Relaxed structures: YbNi2Si2

Biaxial strain was applied to YbNi2Si2 in the (100) plane. Positive strain is tensile. The atoms and the rest of the lattice relaxed, so that the only stress is the imposed one.

YbNi2Si2 (I4/mmm), relaxed in LDA (VASP):
{"group": "I4/mmm", "cell": {"a": 3.9, "c": 9.35}, "sites": [["Ni", "4d", 0, 0.5, 0.25], ["Si", "4e", 0, 0, 0.3703], ["Yb", "2a", 0, 0, 0]]}

YbNi2Si2 (I4/mmm), relaxed in OFR2 (VASP):
{"group": "I4/mmm", "cell": {"a": 3.941, "c": 9.462}, "sites": [["Ni", "4d", 0, 0.5, 0.25], ["Si", "4e", 0, 0, 0.37], ["Yb", "2a", 0, 0, 0]]}

YbNi2Si2 (I4/mmm), relaxed in HSE06 (our DFT code):
{"group": "I4/mmm", "cell": {"a": 3.968, "c": 9.527}, "sites": [["Ni", "4d", 0, 0.5, 0.25], ["Si", "4e", 0, 0, 0.3685], ["Yb", "2a", 0, 0, 0]]}

YbNi2Si2 (I4/mmm), relaxed in HSE12s (our DFT code):
{"group": "I4/mmm", "cell": {"a": 3.996, "c": 9.45}, "sites": [["Ni", "4d", 0, 0.5, 0.25], ["Si", "4e", 0, 0, 0.3661], ["Yb", "2a", 0, 0, 0]]}

YbNi2Si2 (I4/mmm), -1.5% biaxial strain in the (100) plane, relaxed in r2SCAN (our DFT code):
{"group": "Immm", "cell": {"a": 3.858, "b": 3.963, "c": 9.413}, "sites": [["Ni", "4j", 0, 0.5, 0.2518], ["Si", "4i", 0, 0, 0.3724], ["Yb", "2a", 0, 0, 0]]}

YbNi2Si2 (I4/mmm), -1.5% biaxial strain in the (100) plane, relaxed in PBEsol (our DFT code):
{"group": "Immm", "cell": {"a": 3.828, "b": 3.937, "c": 9.399}, "sites": [["Ni", "4j", 0, 0.5, 0.2522], ["Si", "4i", 0, 0, 0.3734], ["Yb", "2a", 0, 0, 0]]}

YbNi2Si2 (I4/mmm), -1.5% biaxial strain in the (100) plane, relaxed in HSE06 (our DFT code):
{"group": "Immm", "cell": {"a": 3.91, "b": 4.015, "c": 9.378}, "sites": [["Ni", "4j", 0, 0.5, 0.2518], ["Si", "4i", 0, 0, 0.369], ["Yb", "2a", 0, 0, 0]]}

YbNi2Si2 (I4/mmm), -0.75% biaxial strain in the (100) plane, relaxed in r2SCAN (our DFT code):
{"group": "Immm", "cell": {"a": 3.888, "b": 3.94, "c": 9.485}, "sites": [["Ni", "4j", 0, 0.5, 0.2509], ["Si", "4i", 0, 0, 0.3723], ["Yb", "2a", 0, 0, 0]]}

YbNi2Si2 (I4/mmm), -0.75% biaxial strain in the (100) plane, relaxed in PBEsol (our DFT code):
{"group": "Immm", "cell": {"a": 3.857, "b": 3.912, "c": 9.471}, "sites": [["Ni", "4j", 0, 0.5, 0.2511], ["Si", "4i", 0, 0, 0.3734], ["Yb", "2a", 0, 0, 0]]}

YbNi2Si2 (I4/mmm), -0.75% biaxial strain in the (100) plane, relaxed in HSE06 (our DFT code):
{"group": "Immm", "cell": {"a": 3.939, "b": 3.992, "c": 9.449}, "sites": [["Ni", "4j", 0, 0.5, 0.2509], ["Si", "4i", 0, 0, 0.3687], ["Yb", "2a", 0, 0, 0]]}

YbNi2Si2 (I4/mmm), +0.75% biaxial strain in the (100) plane, relaxed in r2SCAN (our DFT code):
{"group": "Immm", "cell": {"a": 3.894, "b": 3.946, "c": 9.628}, "sites": [["Ni", "4j", 0, 0.5, 0.2509], ["Si", "4i", 0, 0, 0.3722], ["Yb", "2a", 0, 0, 0]]}

YbNi2Si2 (I4/mmm), +0.75% biaxial strain in the (100) plane, relaxed in PBEsol (our DFT code):
{"group": "Immm", "cell": {"a": 3.859, "b": 3.915, "c": 9.614}, "sites": [["Ni", "4j", 0, 0.5, 0.2511], ["Si", "4i", 0, 0, 0.3735], ["Yb", "2a", 0, 0, 0]]}

YbNi2Si2 (I4/mmm), +0.75% biaxial strain in the (100) plane, relaxed in HSE06 (our DFT code):
{"group": "Immm", "cell": {"a": 3.944, "b": 3.999, "c": 9.592}, "sites": [["Ni", "4j", 0, 0.5, 0.2509], ["Si", "4i", 0, 0, 0.3683], ["Yb", "2a", 0, 0, 0]]}

YbNi2Si2 (I4/mmm), +1.5% biaxial strain in the (100) plane, relaxed in r2SCAN (our DFT code) (doubtful: two programs disagree under PBEsol):
{"group": "Immm", "cell": {"a": 3.87, "b": 3.976, "c": 9.7}, "sites": [["Ni", "4j", 0, 0.5, 0.2518], ["Si", "4i", 0, 0, 0.3722], ["Yb", "2a", 0, 0, 0]]}

YbNi2Si2 (I4/mmm), +1.5% biaxial strain in the (100) plane, relaxed in PBEsol (our DFT code) (doubtful: two programs disagree under PBEsol):
{"group": "Immm", "cell": {"a": 3.832, "b": 3.944, "c": 9.685}, "sites": [["Ni", "4j", 0, 0.5, 0.2521], ["Si", "4i", 0, 0, 0.3736], ["Yb", "2a", 0, 0, 0]]}

YbNi2Si2 (I4/mmm), +1.5% biaxial strain in the (100) plane, relaxed in LDA (VASP):
{"group": "Immm", "cell": {"a": 3.851, "b": 3.958, "c": 9.49}, "sites": [["Ni", "4j", 0, 0.5, 0.2524], ["Si", "4i", 0, 0, 0.3703], ["Yb", "2a", 0, 0, 0]]}

YbNi2Si2 (I4/mmm), +1.5% biaxial strain in the (100) plane, relaxed in OFR2 (VASP):
{"group": "Immm", "cell": {"a": 3.899, "b": 4.0, "c": 9.603}, "sites": [["Ni", "4j", 0, 0.5, 0.2519], ["Si", "4i", 0, 0, 0.3697], ["Yb", "2a", 0, 0, 0]]}

YbNi2Si2 (I4/mmm), +1.5% biaxial strain in the (100) plane, relaxed in HSE06 (our DFT code):
{"group": "Immm", "cell": {"a": 3.922, "b": 4.029, "c": 9.663}, "sites": [["Ni", "4j", 0, 0.5, 0.2516], ["Si", "4i", 0, 0, 0.3682], ["Yb", "2a", 0, 0, 0]]}

YbNi2Si2 (I4/mmm), +1.5% biaxial strain in the (100) plane, relaxed in HSE12s (our DFT code):
{"group": "Immm", "cell": {"a": 3.95, "b": 4.057, "c": 9.589}, "sites": [["Ni", "4j", 0, 0.5, 0.2516], ["Si", "4i", 0, 0, 0.3655], ["Yb", "2a", 0, 0, 0]]}

YbNi2Si2 (I4/mmm), +1.5% biaxial strain in the (100) plane, other dimensions held, relaxed in r2SCAN (our DFT code):
{"group": "Immm", "cell": {"a": 3.917, "b": 3.976, "c": 9.7}, "sites": [["Ni", "4j", 0, 0.5, 0.251], ["Si", "4i", 0, 0, 0.3714], ["Yb", "2a", 0, 0, 0]]}

YbNi2Si2 (I4/mmm), +1.5% biaxial strain in the (100) plane, other dimensions held, relaxed in PBEsol (our DFT code):
{"group": "Immm", "cell": {"a": 3.886, "b": 3.944, "c": 9.685}, "sites": [["Ni", "4j", 0, 0.5, 0.2511], ["Si", "4i", 0, 0, 0.3726], ["Yb", "2a", 0, 0, 0]]}

YbNi2Si2 (I4/mmm), +1.5% biaxial strain in the (100) plane, other dimensions held, relaxed in HSE06 (our DFT code):
{"group": "Immm", "cell": {"a": 3.969, "b": 4.029, "c": 9.663}, "sites": [["Ni", "4j", 0, 0.5, 0.2509], ["Si", "4i", 0, 0, 0.3674], ["Yb", "2a", 0, 0, 0]]}
